Relaxed structures: MnCoPtGa

Films of MnCoPtGa with (110) faces were cut to different thicknesses. Each has the bulk's composition, and bare surfaces. The in-plane lattice was held at the bulk's, and all atoms relaxed.

The (110) surface of MnCoPtGa (F-43m), 4.2 Å film, spin-polarized, relaxed in PBEsol:
8
Lattice="5.9238 0 0 0 4.1888 0 0 0 15.0944" pbc="T T F"
Mn 3.03 2.094 6.343
Ga 5.839 2.094 6.378
Pt 1.408 0 6.567
Co 4.533 0 6.78
Co 1.571 2.094 8.315
Pt 4.37 2.094 8.527
Ga 2.877 0 8.717
Mn 0.068 0 8.751

The (110) surface of MnCoPtGa (F-43m), 6.3 Å film, spin-polarized, relaxed in PBEsol:
12
Lattice="5.9238 0 0 0 4.1888 0 0 0 17.1888" pbc="T T F"
Mn 2.995 2.094 6.437
Ga 5.888 2.094 6.401
Pt 1.448 0 6.566
Co 4.504 0 6.665
Ga 2.947 0 8.594
Mn 5.92 0 8.594
Co 1.456 2.094 8.594
Pt 4.434 2.094 8.594
Co 4.504 0 10.524
Pt 1.448 0 10.623
Mn 2.995 2.094 10.751
Ga 5.888 2.094 10.788

The (110) surface of MnCoPtGa (F-43m), 8.4 Å film, spin-polarized, relaxed in PBEsol:
16
Lattice="5.9238 0 0 0 4.1888 0 0 0 19.2832" pbc="T T F"
Mn 3.003 2.094 6.415
Ga 5.886 2.094 6.362
Pt 1.433 0 6.592
Co 4.52 0 6.692
Ga 2.951 0 8.613
Mn 5.914 0 8.638
Co 1.47 2.094 8.566
Pt 4.443 2.094 8.579
Mn 2.952 2.094 10.645
Pt 1.481 0 10.704
Co 4.432 0 10.717
Ga 5.913 2.094 10.67
Co 1.558 2.094 12.591
Pt 4.394 2.094 12.691
Mn 0.041 0 12.868
Ga 2.924 0 12.921
